Relaxed structures from a DFT study of Sn on Se's site in As2Se3 (C2/m)

They can include metastable forms and reference structures, such as a clean host or a free molecule. Learned potentials proposed many of the starting structures, and made any amorphous part.

A periodic cell (As20Se29Sn, charge -2), relaxed in r2SCAN+rVV10:
50
Lattice="-0.8078 0 9.4708 6.8407 -9.333 0.0162 6.8407 9.333 0.0162" pbc="T T T"
Se 4.984 -1.831 0.25
Se 4.991 1.832 0.246
Se 5.075 -5.542 0.382
Se 11.962 0.001 0.377
Se 5.076 5.544 0.382
As 2.461 -1.853 1.162
As 2.459 1.855 1.164
As 9.59 3.726 1.349
As 9.592 -3.723 1.352
As 9.63 0.003 1.376
Se 7.13 -7.47 2.706
Se 7.085 -3.627 2.74
Se 7.113 -0.001 2.676
Se 7.083 3.629 2.738
Se 7.126 7.476 2.708
Se 10.327 -1.803 3.244
Se 10.322 1.809 3.24
Se 3.393 -3.837 3.312
Se 3.518 -0.002 3.282
Se 3.4 3.836 3.316
As 1.242 -0.004 4.043
As 8.041 -5.465 4.127
As 8.074 -1.82 4.089
As 8.069 1.821 4.086
As 8.039 5.462 4.13
As 4.751 -1.799 5.222
As 4.754 1.803 5.224
As 4.821 -5.572 5.448
As 4.813 5.572 5.439
As 11.77 0.001 5.526
Se 9.44 -3.663 6.331
Se 2.563 -1.863 6.279
Se 2.565 1.866 6.279
Se 9.444 3.663 6.331
Se 9.53 0.001 6.421
Se 5.827 0 6.507
Se 5.901 -7.46 6.842
Se 5.747 -3.698 6.769
Se 5.745 3.702 6.767
Se 5.897 7.456 6.834
As 3.187 0.003 8.02
As 3.458 -3.638 8.218
As 10.252 -1.891 8.225
As 10.254 1.89 8.225
As 3.461 3.637 8.221
Sn 0.565 0.002 8.898
Se 7.924 -1.878 9.184
Se 7.924 1.874 9.18
Se 7.827 -5.567 9.257
Se 7.826 5.569 9.252

A periodic cell (As20Se29Sn), relaxed in r2SCAN+rVV10:
50
Lattice="-0.8078 0 9.4708 6.8407 -9.333 0.0162 6.8407 9.333 0.0162" pbc="T T T"
Se 4.903 -1.859 0.254
Se 4.743 1.818 0.256
Se 5.078 5.507 0.337
Se 5.026 -5.539 0.386
Se 11.984 0.057 0.401
As 2.417 2.087 1.053
As 9.622 -3.601 1.239
As 2.449 -1.971 1.318
As 9.591 0.038 1.379
As 9.533 3.689 1.398
Se 7.126 -0.045 2.617
Se 7.083 -3.741 2.81
Se 7.072 3.648 2.791
Se 7.119 7.417 2.83
Se 7.053 -7.349 2.964
Se 10.305 -1.872 3.153
Se 3.491 -0.006 3.175
Se 3.419 -3.833 3.347
Se 10.282 1.785 3.266
Se 3.541 3.73 3.333
As 8.057 -1.881 4.072
As 8.02 1.791 4.104
As 1.36 0.023 4.188
As 8.034 5.525 4.217
As 8.049 -5.557 4.262
As 4.593 5.212 5.085
As 4.827 -1.859 5.232
As 4.795 1.669 5.234
As 4.691 -5.499 5.345
As 11.985 0.145 5.643
Se 2.573 -1.878 6.202
Se 2.547 1.808 6.207
Se 9.441 -3.679 6.307
Se 9.34 3.65 6.331
Se 9.669 -0.022 6.398
Se 5.866 -0.09 6.573
Se 5.69 3.579 6.629
Se 5.686 -3.694 6.734
Se 5.869 -7.23 6.863
Se 6.214 7.894 7.125
As 3.196 -0.097 7.987
As 3.368 3.73 8.092
As 10.421 -1.734 8.227
As 10.199 1.951 8.198
As 3.364 -3.697 8.265
Se 7.792 -5.461 9.017
Se 8.018 -1.833 9.123
Sn 0.68 -0.114 9.091
Se 7.884 1.886 9.214
Se 7.775 5.509 9.283

A periodic cell (As20Se29Sn, charge +2), relaxed in r2SCAN+rVV10:
50
Lattice="-0.8078 0 9.4708 6.8407 -9.333 0.0162 6.8407 9.333 0.0162" pbc="T T T"
Se 4.923 -5.657 0.333
Se 11.799 -0.004 0.291
Se 5.043 1.932 0.336
Se 5.003 5.669 0.28
Se 5.128 -1.898 0.404
As 9.506 -3.649 1.294
As 9.447 -0.008 1.322
As 2.849 1.997 1.348
As 9.462 3.596 1.308
As 3.034 -1.904 1.566
Se 7.048 -3.759 2.72
Se 7.038 0.013 2.731
Se 7.039 -7.486 2.829
Se 6.949 3.784 2.759
Se 7.063 7.508 2.816
Se 10.254 -1.816 3.125
Se 10.179 1.953 3.08
Se 3.427 -3.707 3.187
Se 3.41 3.641 3.164
Se 3.585 0.006 3.341
As 7.945 -5.602 4.095
As 8.043 -1.864 4.1
As 7.951 1.911 4.093
As 7.938 5.619 4.094
As 1.276 0.017 4.159
As 5.073 -1.842 5.415
As 11.734 0.083 5.437
As 4.942 1.778 5.414
As 4.78 5.464 5.386
As 4.929 -5.523 5.517
Se 9.432 -3.752 6.245
Se 9.449 0.035 6.179
Se 2.749 -1.842 6.261
Se 2.631 1.795 6.316
Se 9.495 3.803 6.286
Se 5.87 7.551 6.714
Se 5.938 -0.004 6.753
Se 5.818 3.718 6.78
Se 5.843 -7.453 6.87
Se 5.914 -3.725 6.877
As 3.102 -0.048 7.946
As 10.109 1.902 8.136
As 10.158 -1.853 8.176
As 3.403 3.698 8.216
As 3.353 -3.639 8.252
Sn 0.434 -0.653 8.943
Se 7.824 -1.887 9.142
Se 7.782 1.891 9.13
Se 7.893 -5.666 9.236
Se 7.849 5.884 9.151

A periodic cell (As20Se29Sn, charge +4), relaxed in r2SCAN+rVV10:
50
Lattice="-0.8078 0 9.4708 6.8407 -9.333 0.0162 6.8407 9.333 0.0162" pbc="T T T"
Se 5.217 -1.958 0.244
Se 4.94 -5.671 0.323
Se 11.767 0.033 0.296
Se 5.175 1.941 0.326
Se 5.045 5.724 0.299
As 9.557 -3.658 1.258
As 9.286 -0.093 1.335
As 2.854 2.03 1.321
As 9.526 3.524 1.32
As 3.007 -1.978 1.563
Se 7.133 7.75 2.53
Se 7.015 -0.07 2.64
Se 7.107 -7.37 2.736
Se 7.059 -3.767 2.657
Se 7.087 3.702 2.939
Se 10.196 -1.895 3.114
Se 10.228 1.833 3.072
Se 3.501 3.678 3.098
Se 3.641 -3.758 3.157
Se 3.541 0.063 3.452
As 1.194 0.08 4.034
As 8.012 -5.556 4.054
As 7.964 -1.916 4.055
As 8.032 1.776 4.124
As 8.296 5.322 4.354
As 4.9 -5.564 5.349
As 4.74 -1.845 5.376
As 11.781 0.05 5.446
As 4.788 1.875 5.398
As 4.914 5.601 5.439
Se 9.311 3.769 6.023
Se 9.518 -0.016 6.168
Se 9.503 -3.732 6.295
Se 2.567 -1.849 6.332
Se 2.635 1.937 6.367
Se 5.743 -3.775 6.743
Se 5.804 -7.357 6.768
Se 5.857 3.807 6.775
Se 5.896 7.553 6.832
Se 5.573 0.007 7.004
As 3.317 -3.577 8.122
As 10.146 -1.898 8.129
As 3.413 3.774 8.093
As 10.185 1.811 8.238
As 3.47 0.103 8.279
Se 7.808 -1.934 9.082
Se 7.934 -5.715 9.163
Se 7.797 1.853 9.154
Se 7.85 5.946 9.287
Sn 0.05 -0.642 9.434

A periodic cell (As20Se29Sn, charge -1, atomic moments summing to 0.6 μB), relaxed in r2SCAN+rVV10:
50
Lattice="-0.8078 0 9.4708 6.8407 -9.333 0.0162 6.8407 9.333 0.0162" pbc="T T T"
Se 4.961 -1.848 0.231
Se 4.965 1.851 0.228
Se 5.064 -5.558 0.357
Se 11.976 0 0.358
Se 5.066 5.562 0.358
As 2.464 -1.917 1.185
As 2.457 1.917 1.187
As 9.577 -3.685 1.336
As 9.574 3.688 1.335
As 9.616 0.001 1.366
Se 7.124 0 2.643
Se 7.169 -7.43 2.804
Se 7.089 -3.68 2.79
Se 7.088 3.682 2.787
Se 7.167 7.432 2.809
Se 10.311 -1.805 3.218
Se 10.309 1.808 3.216
Se 3.478 -3.815 3.335
Se 3.559 -0.001 3.285
Se 3.479 3.815 3.339
As 8.065 -1.828 4.091
As 8.062 1.829 4.088
As 8.093 -5.497 4.202
As 1.331 -0.003 4.167
As 8.095 5.498 4.203
As 4.762 -1.786 5.197
As 4.764 1.791 5.199
As 4.751 -5.536 5.364
As 4.741 5.536 5.356
As 11.79 0 5.51
Se 2.556 -1.856 6.242
Se 2.557 1.858 6.247
Se 9.393 -3.655 6.308
Se 9.4 3.657 6.31
Se 9.528 0.001 6.404
Se 5.798 0.001 6.53
Se 5.71 -3.717 6.741
Se 5.709 3.721 6.737
Se 5.883 -7.466 6.812
Se 5.879 7.465 6.809
As 3.19 0.003 7.997
As 3.458 -3.676 8.216
As 10.249 -1.873 8.191
As 10.248 1.872 8.191
As 3.459 3.675 8.217
Sn 0.613 0 9.015
Se 7.916 -1.885 9.185
Se 7.915 1.884 9.182
Se 7.811 5.55 9.248
Se 7.811 -5.549 9.25

A periodic cell (As20Se29Sn, charge +1, atomic moments summing to 0.6 μB), relaxed in r2SCAN+rVV10:
50
Lattice="-0.8078 0 9.4708 6.8407 -9.333 0.0162 6.8407 9.333 0.0162" pbc="T T T"
Se 4.898 -1.838 0.194
Se 4.769 1.761 0.185
Se 5.1 5.468 0.336
Se 5.039 -5.503 0.379
Se 12.063 0.077 0.415
As 2.455 2.065 1.029
As 9.658 -3.61 1.256
As 2.408 -1.983 1.335
As 9.578 0.041 1.392
As 9.55 3.684 1.387
Se 7.173 -0.043 2.558
Se 7.089 -3.719 2.786
Se 7.088 3.638 2.795
Se 7.122 7.383 2.825
Se 7.06 -7.322 2.916
Se 3.458 -0.006 3.126
Se 10.317 -1.872 3.179
Se 3.435 -3.816 3.329
Se 10.291 1.796 3.278
Se 3.565 3.727 3.319
As 8.058 -1.881 4.055
As 8.029 1.799 4.104
As 8.063 -5.555 4.233
As 1.351 0.042 4.15
As 8.062 5.511 4.235
As 4.615 5.225 5.071
As 4.699 -5.505 5.338
As 4.799 -1.872 5.289
As 4.727 1.689 5.287
As 12.032 0.153 5.634
Se 2.546 -1.905 6.171
Se 2.489 1.842 6.188
Se 9.471 -3.653 6.317
Se 9.342 3.623 6.325
Se 9.732 -0.03 6.424
Se 5.689 3.575 6.614
Se 5.685 -3.7 6.738
Se 5.903 -7.213 6.845
Se 5.609 -0.075 6.81
Se 6.299 7.899 7.088
As 3.123 -0.112 8.079
As 3.344 3.77 8.063
As 3.325 -3.722 8.235
As 10.473 -1.732 8.227
As 10.245 1.952 8.189
Se 7.8 -5.449 9.027
Se 8.092 -1.822 9.11
Sn 0.436 -0.129 9.211
Se 7.923 1.867 9.205
Se 7.761 5.484 9.271

A periodic cell (As20Se29Sn, charge +3, atomic moments summing to 0.6 μB), relaxed in r2SCAN+rVV10:
50
Lattice="-0.8078 0 9.4708 6.8407 -9.333 0.0162 6.8407 9.333 0.0162" pbc="T T T"
Se 4.964 -5.655 0.308
Se 5.177 -1.881 0.31
Se 11.847 -0.028 0.283
Se 5.061 1.896 0.271
Se 5.002 5.664 0.285
As 9.518 -3.65 1.308
As 2.828 1.994 1.322
As 9.508 3.612 1.307
As 9.406 -0.011 1.358
As 3.085 -1.946 1.491
Se 7.096 0.019 2.719
Se 7.001 3.797 2.74
Se 7.071 -7.489 2.776
Se 7.07 -3.744 2.751
Se 7.061 7.55 2.757
Se 3.486 -3.706 3.148
Se 10.264 -1.85 3.149
Se 10.204 1.954 3.102
Se 3.454 3.643 3.119
Se 3.562 -0.004 3.356
As 7.981 5.665 4.036
As 7.976 -5.618 4.061
As 8.078 -1.869 4.144
As 1.272 0.029 4.144
As 7.984 1.94 4.103
As 4.928 -1.832 5.425
As 11.747 0.073 5.438
As 4.867 1.806 5.422
As 4.777 5.496 5.376
As 4.937 -5.547 5.507
Se 9.424 -3.756 6.248
Se 9.48 0.033 6.186
Se 2.68 -1.861 6.294
Se 2.619 1.83 6.34
Se 9.505 3.786 6.287
Se 5.908 7.535 6.69
Se 5.798 3.744 6.763
Se 5.85 -7.456 6.865
Se 5.84 -3.71 6.877
Se 5.728 0.004 6.894
As 3.367 -3.652 8.149
As 3.19 0.031 8.126
As 10.147 -1.852 8.177
As 10.153 1.909 8.151
As 3.39 3.735 8.169
Se 7.825 -1.873 9.149
Sn 0.152 -0.8 9.121
Se 7.899 -5.665 9.22
Se 7.811 1.881 9.157
Se 7.861 5.839 9.171

A periodic cell (As20Se29Sn, charge -2), relaxed in r2SCAN+rVV10:
50
Lattice="-0.8078 0 9.4708 6.8407 -9.333 0.0162 6.8407 9.333 0.0162" pbc="T T T"
Se 4.95 -5.657 0.288
Se 11.768 -0.001 0.315
Se 4.956 5.657 0.292
Se 5.055 -1.897 0.368
Se 5.053 1.888 0.372
As 9.461 -3.743 1.225
As 9.454 3.754 1.213
As 9.452 0.006 1.322
As 2.885 -1.836 1.515
As 2.878 1.835 1.507
Se 7.026 -3.79 2.734
Se 7.018 3.787 2.739
Se 7.074 -7.507 2.797
Se 7.002 -0.003 2.784
Se 7.071 7.497 2.804
Se 10.244 1.863 3.145
Se 3.438 -3.787 3.164
Se 10.246 -1.863 3.15
Se 3.44 3.778 3.174
Sn 3.615 0.007 3.357
As 8.021 -5.614 4.085
As 8.057 -1.912 4.093
As 8.054 1.905 4.085
As 8.024 5.607 4.088
As 1.034 -0.004 4.282
As 4.791 -1.707 5.307
As 4.792 1.767 5.332
As 11.812 -0.004 5.445
As 4.915 5.601 5.446
As 4.944 -5.603 5.46
Se 9.457 -3.726 6.227
Se 9.478 -0.004 6.198
Se 9.474 3.718 6.22
Se 2.61 -1.848 6.286
Se 2.601 1.85 6.298
Se 5.865 0.019 6.671
Se 5.856 3.841 6.745
Se 5.861 -3.857 6.762
Se 5.821 -7.527 6.865
Se 5.819 7.505 6.853
As 3.317 -3.758 8.149
As 10.11 -1.849 8.144
As 10.11 1.842 8.141
As 3.308 3.755 8.165
As 3.31 -0.002 8.271
Se 7.89 -5.55 9.104
Se 7.788 -1.845 9.099
Se 7.785 1.831 9.092
Se 7.884 5.54 9.085
Se 1.09 -0.001 9.239

A periodic cell (As20Se29Sn), relaxed in r2SCAN+rVV10:
50
Lattice="-0.8078 0 9.4708 6.8407 -9.333 0.0162 6.8407 9.333 0.0162" pbc="T T T"
Se 4.983 -5.619 0.294
Se 5.046 -1.899 0.341
Se 11.818 0.053 0.318
Se 5.1 1.892 0.295
Se 5.036 5.661 0.311
As 2.759 -1.831 1.216
As 2.789 1.894 1.158
As 9.559 -3.727 1.3
As 9.495 3.736 1.302
As 9.498 0.006 1.402
Se 7.022 -7.479 2.707
Se 7.079 -3.785 2.718
Se 7.059 3.806 2.739
Se 6.996 7.534 2.701
Se 7.058 0.015 2.795
Se 3.402 -3.603 3.224
Se 10.268 -1.865 3.218
Se 10.266 1.889 3.216
Sn 3.491 -0.093 3.346
Se 3.448 3.65 3.262
As 8.015 -5.648 4.058
As 8.043 -1.898 4.089
As 8.066 1.952 4.137
As 7.967 5.697 4.051
As 0.884 0.03 4.189
As 4.76 1.54 5.193
As 4.816 -5.613 5.43
As 4.901 -1.897 5.456
As 11.68 0.013 5.455
As 4.886 5.602 5.469
Se 9.456 -3.746 6.327
Se 2.654 -1.826 6.296
Se 9.379 -0.008 6.304
Se 2.673 1.837 6.33
Se 9.399 3.772 6.268
Se 5.883 -0.045 6.695
Se 5.733 -7.469 6.824
Se 5.859 -3.871 6.825
Se 5.754 7.555 6.838
Se 5.807 3.912 6.857
As 3.408 -0.005 8.102
As 3.531 3.776 8.083
As 3.368 -3.795 8.2
As 10.171 -1.857 8.178
As 10.115 1.835 8.159
Se 1.101 0.024 9.047
Se 7.878 -5.63 9.194
Se 7.794 1.871 9.248
Se 7.884 5.566 9.153
Se 7.828 -1.904 9.262

A periodic cell (As20Se29Sn, charge -1, atomic moments summing to 0.6 μB), relaxed in r2SCAN+rVV10:
50
Lattice="-0.8078 0 9.4708 6.8407 -9.333 0.0162 6.8407 9.333 0.0162" pbc="T T T"
Se 4.975 -5.65 0.301
Se 5.07 -1.895 0.333
Se 11.773 -0.002 0.328
Se 5.067 1.889 0.34
Se 4.974 5.647 0.303
As 9.499 -3.732 1.287
As 9.463 0.005 1.346
As 2.817 1.858 1.345
As 9.5 3.743 1.275
As 2.827 -1.857 1.354
Se 7.067 -7.52 2.745
Se 7.032 -3.791 2.732
Se 7.032 3.787 2.738
Se 7.066 7.509 2.749
Se 7.003 0 2.789
Se 3.433 -3.736 3.18
Se 10.244 -1.872 3.17
Se 10.248 1.87 3.166
Se 3.428 3.728 3.185
Sn 3.609 0.008 3.35
As 8.011 -5.637 4.064
As 8.036 -1.91 4.095
As 8.042 1.907 4.093
As 8.017 5.631 4.066
As 0.997 -0.004 4.238
As 4.788 -1.687 5.299
As 4.797 1.746 5.327
As 4.913 -5.614 5.471
As 11.783 -0.005 5.456
As 4.885 5.61 5.454
Se 9.448 -0.004 6.239
Se 9.435 -3.738 6.272
Se 2.62 -1.843 6.304
Se 2.614 1.845 6.306
Se 9.451 3.728 6.264
Se 5.871 0.016 6.686
Se 5.839 -3.878 6.794
Se 5.833 3.863 6.777
Se 5.798 7.502 6.85
Se 5.803 -7.526 6.861
As 3.384 -3.758 8.129
As 3.367 3.754 8.145
As 10.119 -1.853 8.164
As 3.371 0 8.196
As 10.121 1.848 8.161
Se 7.9 5.589 9.14
Se 7.897 -5.599 9.151
Se 7.797 -1.874 9.156
Se 1.103 -0.003 9.178
Se 7.799 1.864 9.152

A periodic cell (As20Se29Sn, charge -2), relaxed in r2SCAN+rVV10:
50
Lattice="-0.8078 0 9.4708 6.8407 -9.333 0.0162 6.8407 9.333 0.0162" pbc="T T T"
Se 4.954 -5.561 0.289
Se 4.948 5.561 0.291
Se 5.04 -1.861 0.367
Se 11.774 0 0.417
Se 5.034 1.858 0.356
As 2.585 -1.731 1.215
As 2.581 1.728 1.209
As 9.42 0 1.337
As 9.362 -3.815 1.455
As 9.35 3.813 1.465
Se 7.025 -3.722 2.639
Se 6.937 -0.004 2.635
Se 7.022 3.713 2.627
Se 7.074 -7.444 2.869
Se 7.08 7.446 2.876
Se 3.479 -3.767 3.105
Se 3.413 0.003 3.079
Se 3.48 3.764 3.097
Se 10.139 -1.856 3.179
Se 10.133 1.849 3.184
As 7.83 -1.897 3.972
As 7.823 1.892 3.971
As 1.205 0.004 4.105
As 8.289 -5.821 4.325
As 8.297 5.833 4.342
As 4.902 -5.666 5.403
As 4.904 5.661 5.404
As 4.976 -1.952 5.471
As 11.77 -0.002 5.461
As 4.978 1.949 5.474
Se 2.606 -1.9 6.035
Se 2.611 1.909 6.038
Se 9.483 -0.002 6.236
Se 9.48 -3.681 6.289
Se 9.48 3.679 6.292
Se 5.882 -7.476 6.79
Se 5.809 -3.819 6.773
Se 5.812 3.817 6.776
Se 5.884 7.472 6.791
Sn 6.313 -0.005 6.971
As 3.235 -3.853 8.17
As 3.232 3.839 8.158
As 10.112 -1.853 8.25
As 3.982 -0.007 8.289
As 10.114 1.848 8.254
Se 7.774 -5.597 9.126
Se 7.79 -1.876 9.126
Se 7.792 1.87 9.128
Se 7.771 5.59 9.135
Se 0.914 -0.006 9.169

A periodic cell (As20Se29Sn), relaxed in r2SCAN+rVV10:
50
Lattice="-0.8078 0 9.4708 6.8407 -9.333 0.0162 6.8407 9.333 0.0162" pbc="T T T"
Se 4.935 -5.643 0.296
Se 11.75 0.001 0.266
Se 4.928 5.644 0.294
Se 4.969 -1.913 0.362
Se 4.97 1.914 0.363
As 2.674 -1.832 1.311
As 2.674 1.833 1.307
As 9.465 -3.841 1.354
As 9.436 0.001 1.37
As 9.466 3.834 1.352
Se 6.999 -7.494 2.728
Se 7.034 -3.764 2.737
Se 7.04 3.764 2.735
Se 7 7.495 2.729
Se 7.054 -0.003 2.767
Se 3.398 -3.714 3.096
Se 3.402 3.713 3.096
Se 10.266 -1.879 3.16
Se 3.384 0.002 3.155
Se 10.264 1.875 3.163
As 7.995 -5.635 4.055
As 8.047 -1.901 4.103
As 1.13 0.001 4.069
As 8.042 1.896 4.102
As 7.994 5.636 4.059
As 11.711 -0.002 5.292
As 4.84 -5.643 5.423
As 4.845 5.64 5.427
As 5.13 -1.96 5.683
As 5.134 1.956 5.688
Se 9.418 -3.765 6.211
Se 9.317 0.002 6.17
Se 9.414 3.765 6.212
Se 2.801 -1.83 6.254
Se 2.804 1.83 6.251
Se 5.751 -7.535 6.72
Se 5.757 7.534 6.721
Se 5.85 -3.904 6.91
Se 5.852 3.901 6.915
Sn 6.599 -0.007 7.038
As 3.371 -0.004 8.103
As 3.304 -3.735 8.189
As 10.055 -1.854 8.17
As 10.057 1.855 8.175
As 3.305 3.728 8.188
Se 1.103 -0.001 8.994
Se 7.81 -5.621 9.152
Se 7.722 -1.85 9.162
Se 7.722 1.85 9.165
Se 7.811 5.616 9.155

A periodic cell (As20Se29Sn, atomic moments summing to 1.1 μB), relaxed in r2SCAN+rVV10:
50
Lattice="-0.8078 0 9.4708 6.8407 -9.333 0.0162 6.8407 9.333 0.0162" pbc="T T T"
Se 4.937 -5.657 0.295
Se 11.722 0.001 0.257
Se 4.938 5.657 0.292
Se 5.02 -1.894 0.383
Se 5.022 1.895 0.383
As 9.495 -3.875 1.341
As 2.669 -1.793 1.275
As 9.415 0.001 1.346
As 2.67 1.793 1.271
As 9.493 3.872 1.344
Se 7.014 -7.522 2.726
Se 7.042 -3.838 2.74
Se 7.042 3.838 2.742
Se 7.014 7.523 2.728
Se 7.025 -0.002 2.761
Se 3.406 -3.708 3.105
Se 3.406 3.707 3.103
Se 10.229 -1.888 3.154
Se 3.397 0.001 3.156
Se 10.227 1.885 3.155
As 8.014 -5.665 4.085
As 8.008 -1.911 4.073
As 1.14 0.001 4.082
As 8.005 1.908 4.073
As 8.015 5.665 4.087
As 11.507 0 5.306
As 4.843 -5.662 5.398
As 4.844 5.661 5.397
As 5.233 -2.018 5.602
As 5.235 2.011 5.602
Se 9.428 -3.801 6.229
Se 9.155 -0.001 6.246
Se 9.426 3.801 6.228
Se 2.921 -1.816 6.262
Se 2.923 1.816 6.259
Se 5.657 -7.575 6.722
Se 5.656 7.574 6.722
Se 5.907 -3.956 6.877
Se 5.907 3.95 6.875
Sn 6.302 -0.005 7.249
As 3.341 -3.719 8.153
As 10.013 -1.858 8.178
As 3.567 -0.003 8.193
As 10.016 1.856 8.181
As 3.344 3.713 8.15
Se 1.111 -0.002 9.024
Se 7.861 -5.649 9.111
Se 7.859 5.646 9.114
Se 7.687 -1.874 9.177
Se 7.689 1.871 9.18

A periodic cell (As20Se29Sn, charge +2), relaxed in r2SCAN+rVV10:
50
Lattice="-0.8078 0 9.4708 6.8407 -9.333 0.0162 6.8407 9.333 0.0162" pbc="T T T"
Se 5.035 -1.822 0.178
Se 5.008 5.606 0.228
Se 4.98 -5.567 0.31
Se 11.877 0.052 0.275
Se 4.95 1.86 0.353
As 9.472 -3.8 1.278
As 2.509 -1.938 1.304
As 9.506 3.807 1.274
As 9.534 0.115 1.395
As 2.679 1.773 1.379
Se 7.163 -3.807 2.706
Se 7.124 -0.009 2.7
Se 7.167 7.476 2.664
Se 7.049 3.733 2.805
Se 7.064 -7.473 2.863
Se 3.41 -3.726 3.063
Se 3.453 -0.024 3.121
Se 10.327 -1.834 3.164
Se 10.299 1.914 3.155
Se 3.53 3.738 3.27
As 8.102 -1.861 4.053
As 1.282 0.006 4.136
As 8.08 1.898 4.113
As 8.101 5.545 4.126
As 8.033 -5.605 4.175
As 4.502 2.165 5.127
As 4.89 -5.694 5.37
As 11.614 -0.01 5.356
As 4.745 5.722 5.367
As 5.318 -2.05 5.638
Se 2.945 -1.842 6.146
Se 2.402 1.922 6.217
Se 9.444 3.73 6.158
Se 9.375 -3.699 6.297
Se 9.392 0.009 6.293
Se 5.687 3.768 6.575
Se 5.76 -7.534 6.745
Se 5.761 7.525 6.761
Se 5.878 -4.015 6.909
Sn 6.001 -0.464 7.785
As 3.364 -3.709 8.107
As 10.232 -1.804 8.152
As 3.181 0.037 8.171
As 10.153 1.87 8.175
As 3.303 3.794 8.185
Se 0.91 0.044 9.144
Se 7.822 1.861 9.134
Se 7.821 5.619 9.098
Se 7.832 -5.582 9.207
Se 7.859 -1.864 9.188

A periodic cell (As20Se29Sn, charge +4), relaxed in r2SCAN+rVV10:
50
Lattice="-0.8078 0 9.4708 6.8407 -9.333 0.0162 6.8407 9.333 0.0162" pbc="T T T"
Se 5.087 1.719 0.215
Se 5.097 5.481 0.204
Se 5.083 -5.489 0.285
Se 12.015 0.006 0.315
Se 4.905 -1.887 0.368
As 9.554 -3.772 1.08
As 9.524 3.789 1.318
As 2.552 -1.92 1.395
As 9.652 -0.007 1.368
As 2.374 1.841 1.362
Se 7.147 -7.369 2.684
Se 7.232 -0.086 2.711
Se 7.177 3.654 2.729
Se 7.2 -3.691 2.777
Se 7.094 7.291 2.905
Se 3.374 -0.048 3.132
Se 10.37 1.854 3.178
Se 3.541 -3.77 3.26
Se 3.517 3.773 3.303
Se 10.443 -1.849 3.416
As 8.15 1.823 4.103
As 8.033 -5.609 4.176
As 8.086 -1.886 4.174
As 8.054 5.477 4.235
As 1.341 -0.233 4.351
As 4.426 2.118 4.935
As 4.46 -2.146 5.014
As 4.592 5.918 5.103
As 4.813 -5.648 5.427
As 11.658 0.077 5.382
Se 2.331 -1.923 6.074
Se 2.411 1.87 6.169
Se 9.411 -3.718 6.343
Se 9.414 3.642 6.317
Se 9.473 0.017 6.417
Se 5.632 -3.647 6.608
Se 5.733 3.504 6.571
Se 5.773 7.528 6.639
Se 5.844 -7.435 6.843
Sn 6 1.016 7.62
As 3.425 3.743 8.017
As 3.323 -3.819 8.214
As 10.338 -1.84 8.151
As 10.447 1.827 8.155
As 3.244 -0.063 8.358
Se 7.852 -5.572 9.111
Se 7.929 -1.894 9.153
Se 0.9 -0.009 9.226
Se 7.779 5.511 9.216
Se 8.001 1.823 9.293

A periodic cell (As20Se29Sn, charge -1, atomic moments summing to 0.6 μB), relaxed in r2SCAN+rVV10:
50
Lattice="-0.8078 0 9.4708 6.8407 -9.333 0.0162 6.8407 9.333 0.0162" pbc="T T T"
Se 4.967 -5.621 0.294
Se 11.766 0.001 0.274
Se 4.966 5.62 0.293
Se 5.004 -1.874 0.372
Se 5.004 1.876 0.371
As 9.494 -3.845 1.344
As 2.649 -1.786 1.27
As 2.648 1.786 1.267
As 9.492 3.843 1.347
As 9.465 0 1.371
Se 6.983 -7.497 2.704
Se 7.075 -3.785 2.725
Se 7.075 3.784 2.721
Se 6.984 7.497 2.705
Se 7.054 -0.002 2.768
Se 3.392 -3.668 3.121
Se 3.394 3.667 3.12
Se 10.255 -1.891 3.202
Se 3.315 0 3.161
Se 10.251 1.887 3.203
As 8.02 -5.681 4.066
As 8.006 -1.908 4.089
As 1.033 0.001 4.068
As 8 1.903 4.087
As 8.018 5.68 4.065
As 11.541 0 5.276
As 4.856 -5.648 5.405
As 4.858 5.646 5.403
As 5.183 -1.989 5.587
As 5.186 1.985 5.587
Se 9.44 -3.786 6.241
Se 2.859 -1.819 6.242
Se 2.862 1.819 6.239
Se 9.438 3.787 6.243
Se 9.158 0 6.29
Se 5.698 -7.563 6.694
Se 5.7 7.562 6.692
Se 5.883 -3.9 6.881
Se 5.884 3.897 6.882
Sn 6.328 -0.003 7.186
As 3.328 3.714 8.149
As 3.326 -3.72 8.151
As 10.057 -1.862 8.184
As 3.579 -0.003 8.167
As 10.059 1.862 8.186
Se 1.095 -0.002 9.01
Se 7.842 -5.61 9.124
Se 7.841 5.605 9.127
Se 7.744 -1.886 9.219
Se 7.744 1.882 9.222

A periodic cell (As20Se29Sn, charge +1, atomic moments summing to 0.6 μB), relaxed in r2SCAN+rVV10:
50
Lattice="-0.8078 0 9.4708 6.8407 -9.333 0.0162 6.8407 9.333 0.0162" pbc="T T T"
Se 11.675 0.001 0.241
Se 4.912 -5.705 0.291
Se 4.922 5.706 0.287
Se 5.05 -1.967 0.406
Se 5.057 1.963 0.409
As 9.469 -3.868 1.339
As 2.749 -1.832 1.309
As 2.757 1.834 1.298
As 9.459 3.866 1.346
As 9.374 0.002 1.385
Se 7.04 -7.535 2.707
Se 7.018 -3.853 2.713
Se 7.017 3.854 2.738
Se 7.04 7.538 2.716
Se 7 -0.004 2.767
Se 3.415 -3.727 3.097
Se 10.216 -1.882 3.143
Se 10.216 1.875 3.142
Se 3.411 3.728 3.098
Se 3.463 0.001 3.166
As 7.983 -5.66 4.05
As 8.002 -1.921 4.069
As 1.207 0.003 4.059
As 8.008 1.916 4.082
As 7.996 5.661 4.066
As 11.582 -0.003 5.309
As 4.805 -5.66 5.406
As 4.808 5.659 5.408
As 5.267 -2.023 5.666
As 5.275 2.013 5.667
Se 9.398 -3.813 6.216
Se 9.118 -0.005 6.182
Se 9.389 3.807 6.2
Se 2.974 -1.786 6.3
Se 2.98 1.789 6.299
Se 5.627 -7.582 6.74
Se 5.634 7.58 6.74
Se 5.905 -3.992 6.898
Se 5.917 3.986 6.892
Sn 6.547 -0.01 7.195
As 3.514 -0.001 8.148
As 3.364 -3.741 8.194
As 9.97 -1.862 8.17
As 9.968 1.853 8.177
As 3.377 3.741 8.185
Se 1.245 0.001 8.954
Se 7.876 -5.66 9.129
Se 7.865 5.657 9.137
Se 7.64 -1.867 9.166
Se 7.636 1.859 9.173
